Relaxed structures: CuCl

In CuCl, every Cu atom was replaced by Li or Ag. Each began in the structure of CuCl, and the atoms and the lattice relaxed within its symmetry.

CuCl (P63mc), relaxed in revPBE (GPAW):
{"group": "P6_3mc", "cell": {"a": 3.894, "c": 6.423}, "sites": [["Cl", "2b", "1/3", "2/3", 0.0024], ["Cu", "2b", "1/3", "2/3", 0.3726]]}

CuCl (P63mc), relaxed in r2SCAN+D3(BJ) (VASP):
{"group": "P6_3mc", "cell": {"a": 3.732, "c": 6.252}, "sites": [["Cl", "2b", "1/3", "2/3", 0.0051], ["Cu", "2b", "1/3", "2/3", 0.3699]]}

CuCl (P63mc), relaxed in PBE (SIESTA):
{"group": "P6_3mc", "cell": {"a": 3.845, "c": 6.376}, "sites": [["Cl", "2b", "1/3", "2/3", 0.0029], ["Cu", "2b", "1/3", "2/3", 0.3721]]}

LiCl (P63mc), relaxed in revPBE (GPAW):
{"group": "P6_3mc", "cell": {"a": 4.004, "c": 6.411}, "sites": [["Cl", "2b", "1/3", "2/3", 0.9972], ["Li", "2b", "1/3", "2/3", 0.3778]]}

LiCl (P63mc), relaxed in r2SCAN+D3(BJ) (VASP):
{"group": "P6_3mc", "cell": {"a": 3.863, "c": 6.165}, "sites": [["Cl", "2b", "1/3", "2/3", 0.9966], ["Li", "2b", "1/3", "2/3", 0.3784]]}

LiCl (P63mc), relaxed in PBE (SIESTA):
{"group": "P6_3mc", "cell": {"a": 3.977, "c": 6.337}, "sites": [["Cl", "2b", "1/3", "2/3", 0.997], ["Li", "2b", "1/3", "2/3", 0.378]]}

AgCl (P63/mmc), relaxed in r2SCAN (VASP):
{"group": "P6_3/mmc", "cell": {"a": 4.518, "c": 5.717}, "sites": [["Ag", "2c", "1/3", "2/3", 0.25], ["Cl", "2d", "1/3", "2/3", 0.75]]}

AgCl (P63/mmc), relaxed in r2SCAN+D3(BJ) (VASP):
{"group": "P6_3/mmc", "cell": {"a": 4.488, "c": 5.667}, "sites": [["Ag", "2c", "1/3", "2/3", 0.25], ["Cl", "2d", "1/3", "2/3", 0.75]]}

AgCl (P63/mmc), relaxed in PBE (SIESTA):
{"group": "P6_3/mmc", "cell": {"a": 4.617, "c": 5.744}, "sites": [["Ag", "2c", "1/3", "2/3", 0.25], ["Cl", "2d", "1/3", "2/3", 0.75]]}
